Crystal record: KNaZr2O6 (Cm)

This crystal was derived from KHfO3 (C2/m) by replacing Hf by Zr, then replacing 50% of the K by Na in an ordered pattern.

Method
We optimised the atoms and lattice with plane-wave r2SCAN in our DFT code, keeping the symmetry. For comparison we relaxed it with the hybrid HSE06 (our DFT code) and PBEsol (our DFT code).

Computing times, on virtual CPUs of a shared AMD EPYC server
Method | k-points | One run
r2SCAN (our DFT code) | 7×7×4 | 94 s on 1 CPU
PBEsol (our DFT code) | 7×7×4 | 55 s on 1 CPU
r2SCAN+D3(BJ) (our DFT code) | 7×7×4 | 49 s on 1 CPU
DD-r2SCANH (our DFT code) | 4×4×2 | 89 s on 1 CPU
HSE06 (our DFT code) | 4×4×2 | 66 s on 1 CPU
One run is the wall time to compute the 10-atom cell from scratch, at fixed geometry with those k-points, plus any analysis of its bands, orbitals and charges, which differs between methods. One run of DD-r2SCANH (our DFT code) leaves out the run for its permittivity. Semilocal runs correct the energies, forces and stresses of HSE06 (our DFT code) for a coarse k-mesh, and a single run's time leaves them out.

A machine-learned potential finds that this structure, once disturbed, distorts and gains at least 6 meV per atom. The HSE06 k-mesh is coarse, which can put its gap about 0.05 eV off.

Structure
The crystal is monoclinic (Cm). Its primitive cell in fractional coordinates:
a, b, c = 5.936, 5.936, 7.106 Å; α, β, γ = 117.12°, 117.12°, 40.08°
O 0.1647 0.1647 0.9417
O 0.8422 0.8422 0.0659
O 0.4069 0.4069 0.8015
O 0.6007 0.6007 0.2033
O 0.446 0.446 0.4046
O 0.5802 0.5802 0.5981
Na 0.1032 0.1032 0.4453
K 0.8501 0.8501 0.5372
Zr 0.3881 0.3881 0.0697
Zr 0.6179 0.6179 0.9327

Stability
At 0 K, r2SCAN finds no imaginary vibration at the zone centre, though PBEsol finds it unstable against strain.

Properties
Property | r2SCAN | HSE06 | PBEsol
Band gap (eV) | 3.89 | 5.05 | 3.35
Formation energy (eV/atom) | −2.705 | −2.567 | −2.540
Volume per atom (Å³) | 14.10 | 14.09 | 13.92
Mean static permittivity | 13.5 | n/a | 14.5
Harmonic-mean electron mass (m_e) | 1.243 | 1.214 | 1.129

In r2SCAN the gap is indirect; the valence edge is mainly O p; the conduction edge is mainly Zr d. The hybrid DD-r2SCANH in our DFT code disagrees on the band gap, giving 6.50 eV. TM in the program VASP has no result, as its relaxation didn't settle in 14 steps.